Tetragonal RbH8ScN4 from first principles

RbH8ScN4 was built from RbH8AlN4 (P4/n) by replacing Al by Sc.

How was it computed?
Structure relaxed by PBEsol in the program VASP. Also run on that structure: r2SCAN (Quantum ESPRESSO).

Computing times, on virtual CPUs of a shared server
Method | k-points | One run
PBEsol (VASP) | 3×3×4 | not given
r2SCAN (Quantum ESPRESSO) | 3×3×4 | 13 min on 2 CPUs
One run is the wall time to compute the 28-atom cell from scratch, at fixed geometry with those k-points, plus any analysis of its bands, orbitals and charges, which differs between methods.

Where are the atoms?
{"space_group": "P4/n (No. 85, origin choice 1)", "abc_angstrom": [7.499, 7.499, 5.218], "angles": [90, 90, 90], "sites": [["H", "8g", 0.1901, 0.0328, 0.4249], ["H", "8g", 0.3013, 0.1771, 0.2464], ["N", "8g", 0.1918, 0.094, 0.2476], ["Sc", "2a", 0, 0, 0], ["Rb", "2c", 0, 0.5, 0.1746]]}

What does the calculation predict?
Band gap (eV): PBEsol gives 3.07, r2SCAN gives 3.59
Formation energy (eV/atom): PBEsol gives −0.589
Volume per atom (Å³): PBEsol gives 10.48
Harmonic-mean electron mass (m_e): PBEsol gives 0.463, r2SCAN gives 0.462

In PBEsol the gap is direct; the valence edge is mainly N p. The machine-learned potential SevenNet-l3i5+D3(BJ) has no result, as it relaxes the crystal to another structure.